Relaxed structures: LaCuGa3

A uniaxial stress strained LaCuGa3 along [110]. Positive strain is tensile. The atoms and the rest of the lattice relaxed, so that the only stress is the imposed one.

LaCuGa3 (I4mm), relaxed in WC (SIESTA):
{"group": "I4mm", "cell": {"a": 4.263, "c": 10.335}, "sites": [["Cu", "2a", 0, 0, 0.4924], ["Ga", "2a", 0, 0, 0.2614], ["Ga", "4b", 0, 0.5, 0.1081], ["La", "2a", 0, 0, 0.8592]]}

LaCuGa3 (I4mm), -1% uniaxial strain along [110], relaxed in r2SCAN (VASP):
{"group": "Fmm2", "cell": {"a": 5.998, "b": 6.059, "c": 10.44}, "sites": [["Cu", "4a", 0, 0, 0.5074], ["Ga", "4a", 0, 0, 0.7387], ["Ga", "8b", 0.25, 0.25, 0.3915], ["La", "4a", 0, 0, 0.1417]]}

LaCuGa3 (I4mm), -1% uniaxial strain along [110], relaxed in PBEsol (Quantum ESPRESSO) (doubtful):
{"group": "Fmm2", "cell": {"a": 5.951, "b": 6.007, "c": 10.32}, "sites": [["Cu", "4a", 0, 0, 0.5072], ["Ga", "4a", 0, 0, 0.7378], ["Ga", "8b", 0.25, 0.25, 0.3917], ["La", "4a", 0, 0, 0.1424]]}

LaCuGa3 (I4mm), -1% uniaxial strain along [110], relaxed in WC (SIESTA):
{"group": "Fmm2", "cell": {"a": 5.969, "b": 6.026, "c": 10.398}, "sites": [["Cu", "4a", 0, 0, 0.5086], ["Ga", "4a", 0, 0, 0.7384], ["Ga", "8b", 0.25, 0.25, 0.3917], ["La", "4a", 0, 0, 0.1406]]}

LaCuGa3 (I4mm), +1% uniaxial strain along [110], relaxed in r2SCAN (VASP):
{"group": "Fmm2", "cell": {"a": 6.057, "b": 6.119, "c": 10.34}, "sites": [["Cu", "4a", 0, 0, 0.4939], ["Ga", "4a", 0, 0, 0.2607], ["Ga", "8b", 0.25, 0.25, 0.108], ["La", "4a", 0, 0, 0.8586]]}

LaCuGa3 (I4mm), +1% uniaxial strain along [110], relaxed in PBEsol (Quantum ESPRESSO) (doubtful):
{"group": "Fmm2", "cell": {"a": 6.01, "b": 6.071, "c": 10.223}, "sites": [["Cu", "4a", 0, 0, 0.4943], ["Ga", "4a", 0, 0, 0.2617], ["Ga", "8b", 0.25, 0.25, 0.1077], ["La", "4a", 0, 0, 0.8577]]}

LaCuGa3 (I4mm), +1% uniaxial strain along [110], relaxed in WC (SIESTA):
{"group": "Fmm2", "cell": {"a": 6.029, "b": 6.089, "c": 10.285}, "sites": [["Cu", "4a", 0, 0, 0.4931], ["Ga", "4a", 0, 0, 0.2612], ["Ga", "8b", 0.25, 0.25, 0.1078], ["La", "4a", 0, 0, 0.8591]]}

LaCuGa3 (I4mm), +2% uniaxial strain along [110], relaxed in r2SCAN (VASP):
{"group": "Fmm2", "cell": {"a": 6.053, "b": 6.18, "c": 10.297}, "sites": [["Cu", "4a", 0, 0, 0.4944], ["Ga", "4a", 0, 0, 0.2604], ["Ga", "8b", 0.25, 0.25, 0.1077], ["La", "4a", 0, 0, 0.8588]]}

LaCuGa3 (I4mm), +2% uniaxial strain along [110], relaxed in PBEsol (Quantum ESPRESSO) (doubtful):
{"group": "Fmm2", "cell": {"a": 6.008, "b": 6.132, "c": 10.176}, "sites": [["Cu", "4a", 0, 0, 0.495], ["Ga", "4a", 0, 0, 0.2613], ["Ga", "8b", 0.25, 0.25, 0.1075], ["La", "4a", 0, 0, 0.8579]]}

LaCuGa3 (I4mm), +2% uniaxial strain along [110], relaxed in WC (SIESTA):
{"group": "Fmm2", "cell": {"a": 6.028, "b": 6.149, "c": 10.236}, "sites": [["Cu", "4a", 0, 0, 0.4938], ["Ga", "4a", 0, 0, 0.261], ["Ga", "8b", 0.25, 0.25, 0.1076], ["La", "4a", 0, 0, 0.8591]]}

LaCuGa3 (I4mm), +2% uniaxial strain along [110], other dimensions held, relaxed in r2SCAN (VASP):
{"group": "Fmm2", "cell": {"a": 6.059, "b": 6.18, "c": 10.386}, "sites": [["Cu", "4a", 0, 0, 0.4941], ["Ga", "4a", 0, 0, 0.2608], ["Ga", "8b", 0.25, 0.25, 0.1078], ["La", "4a", 0, 0, 0.8586]]}

LaCuGa3 (I4mm), +2% uniaxial strain along [110], other dimensions held, relaxed in PBEsol (Quantum ESPRESSO) (doubtful):
{"group": "Fmm2", "cell": {"a": 6.011, "b": 6.132, "c": 10.271}, "sites": [["Cu", "4a", 0, 0, 0.4946], ["Ga", "4a", 0, 0, 0.2618], ["Ga", "8b", 0.25, 0.25, 0.1075], ["La", "4a", 0, 0, 0.8576]]}

LaCuGa3 (I4mm), +2% uniaxial strain along [110], other dimensions held, relaxed in WC (SIESTA):
{"group": "Fmm2", "cell": {"a": 6.029, "b": 6.149, "c": 10.336}, "sites": [["Cu", "4a", 0, 0, 0.4933], ["Ga", "4a", 0, 0, 0.2613], ["Ga", "8b", 0.25, 0.25, 0.1078], ["La", "4a", 0, 0, 0.859]]}
